Crystal record: AlCrC2 (R-3m)

This crystal was built from TiCrC2 (R-3m; itself made from TiN by substitution) by replacing Ti by Al.

PBEsol: plane-wave DFT (VASP), gave the structure
SevenNet-l3i5: machine-learned potential, relaxed for itself

Computing times, on virtual CPUs of a shared server
Method | k-points | One run
PBEsol (VASP) | 14×14×14 | not given
MS2 (GPAW) | 14×14×14 | 16 min on 2 CPUs
SevenNet-l3i5 | n/a | under 1 s on 1 CPU
One run is the wall time to compute the 4-atom cell from scratch, at fixed geometry with those k-points, plus any analysis of its bands, orbitals and charges, which differs between methods.

The density of states is a broadened average over interpolated bands, and can be 20% or more from the value at the Fermi level itself. The properties listed below are for a state with no moment on Cr. The formation energy's elemental references include diamond-cubic C. The Fermi velocity is from interpolated bands, which at times puts it 10 to 20% too low.

The crystal is trigonal (R-3m). Its primitive cell in fractional coordinates:
a, b, c = 2.83, 2.83, 5.244 Å; α, β, γ = 105.66°, 105.66°, 60°
C 0.2534 0.2534 0.7601
C 0.7466 0.7466 0.2399
Al 0.5 0.5 0.5
Cr 0 0 0

Property | PBEsol | SevenNet-l3i5
Formation energy (eV/atom) | 0.208 | 0.163
Volume per atom (Å³) | 8.64 | 8.91
Bulk modulus (GPa) | n/a | 290
Density of states at E_F (states/eV per atom) | 0.47 | n/a
Mean Fermi velocity (10⁵ m/s) | 3.3 | n/a

It has no band gap in PBEsol, and the states at the Fermi level are mainly Cr d.

At 0 K, SevenNet-l3i5 finds it unstable, with imaginary vibration at the zone centre (down to 134i cm⁻¹). In PBEsol it is unstable against its elements.